Relaxed structures: TiRhPdCu

One point defect at a time was put into TiRhPdCu: Ti vacancy; Pd-on-Ti antisite; Ti-on-Cu antisite. The perfect cell has 32 atoms. Its lattice was held, and the atoms relaxed.

A neutral Ti vacancy in TiRhPdCu (Pmmm), 32-atom cell, relaxed in r2SCAN:
{"group": "Fmmm", "cell": {"a": 8.143, "b": 13.987, "c": 15.387}, "sites": [["Cu", "16j", 0.25, 0.25, 0.1241], ["Cu", "16n", 0.2478, 0, 0.125], ["Pd", "16k", 0.25, 0.125, 0.25], ["Pd", "16o", 0.2447, 0.1231, 0], ["Rh", "16m", 0, 0.1233, 0.375], ["Rh", "16m", 0, 0.1259, 0.1258], ["Ti", "4b", 0, 0, 0.5], ["Ti", "8c", 0, 0.25, 0.25], ["Ti", "8h", 0, 0.2442, 0.5], ["Ti", "8i", 0, 0, 0.2459]]}

A neutral Ti vacancy in TiRhPdCu (Pmmm), 32-atom cell, relaxed in PBEsol:
{"group": "Fmmm", "cell": {"a": 8.059, "b": 13.997, "c": 15.278}, "sites": [["Cu", "16j", 0.25, 0.25, 0.124], ["Cu", "16n", 0.2482, 0, 0.1252], ["Pd", "16k", 0.25, 0.1251, 0.25], ["Pd", "16o", 0.2456, 0.1229, 0], ["Rh", "16m", 0, 0.1236, 0.3748], ["Rh", "16m", 0, 0.1252, 0.1251], ["Ti", "4b", 0, 0, 0.5], ["Ti", "8c", 0, 0.25, 0.25], ["Ti", "8h", 0, 0.2452, 0.5], ["Ti", "8i", 0, 0, 0.2466]]}

A neutral Pd-on-Ti antisite in TiRhPdCu (Pmmm), 32-atom cell, relaxed in r2SCAN:
{"group": "Fmmm", "cell": {"a": 8.143, "b": 13.987, "c": 15.387}, "sites": [["Cu", "16j", 0.25, 0.25, 0.126], ["Cu", "16n", 0.2459, 0, 0.1234], ["Pd", "4a", 0, 0, 0], ["Pd", "16k", 0.25, 0.1232, 0.25], ["Pd", "16o", 0.2477, 0.1277, 0.5], ["Rh", "16m", 0, 0.123, 0.3746], ["Rh", "16m", 0, 0.1303, 0.1278], ["Ti", "4b", 0, 0, 0.5], ["Ti", "8c", 0, 0.25, 0.25], ["Ti", "8h", 0, 0.2479, 0.5], ["Ti", "8i", 0, 0, 0.2491]]}

A neutral Pd-on-Ti antisite in TiRhPdCu (Pmmm), 32-atom cell, relaxed in PBEsol:
{"group": "Fmmm", "cell": {"a": 8.059, "b": 13.997, "c": 15.278}, "sites": [["Cu", "16j", 0.25, 0.25, 0.1258], ["Cu", "16n", 0.2465, 0, 0.1237], ["Pd", "4a", 0, 0, 0], ["Pd", "16k", 0.25, 0.1236, 0.25], ["Pd", "16o", 0.2479, 0.1273, 0.5], ["Rh", "16m", 0, 0.1233, 0.3746], ["Rh", "16m", 0, 0.1296, 0.1272], ["Ti", "4b", 0, 0, 0.5], ["Ti", "8c", 0, 0.25, 0.25], ["Ti", "8h", 0, 0.248, 0.5], ["Ti", "8i", 0, 0, 0.2492]]}

A neutral Ti-on-Cu antisite in TiRhPdCu (Pmmm), 32-atom cell, relaxed in r2SCAN:
{"group": "Fmmm", "cell": {"a": 8.143, "b": 13.987, "c": 15.387}, "sites": [["Cu", "4a", 0, 0, 0], ["Cu", "8c", 0, 0.25, 0.25], ["Cu", "8h", 0, 0.2467, 0.5], ["Cu", "8i", 0, 0, 0.2503], ["Pd", "16m", 0, 0.1236, 0.3729], ["Pd", "16m", 0, 0.1272, 0.1253], ["Rh", "16k", 0.25, 0.1291, 0.25], ["Rh", "16o", 0.247, 0.1182, 0], ["Ti", "4b", 0, 0, 0.5], ["Ti", "16j", 0.25, 0.25, 0.1196], ["Ti", "16n", 0.2407, 0, 0.1335]]}

A neutral Ti-on-Cu antisite in TiRhPdCu (Pmmm), 32-atom cell, relaxed in PBEsol:
{"group": "Fmmm", "cell": {"a": 8.059, "b": 13.997, "c": 15.278}, "sites": [["Cu", "4a", 0, 0, 0], ["Cu", "8c", 0, 0.25, 0.25], ["Cu", "8h", 0, 0.247, 0.5], ["Cu", "8i", 0, 0, 0.2502], ["Pd", "16m", 0, 0.1241, 0.3729], ["Pd", "16m", 0, 0.1269, 0.1254], ["Rh", "16k", 0.25, 0.1283, 0.25], ["Rh", "16o", 0.2467, 0.1198, 0], ["Ti", "4b", 0, 0, 0.5], ["Ti", "16j", 0.25, 0.25, 0.1209], ["Ti", "16n", 0.2419, 0, 0.1318]]}
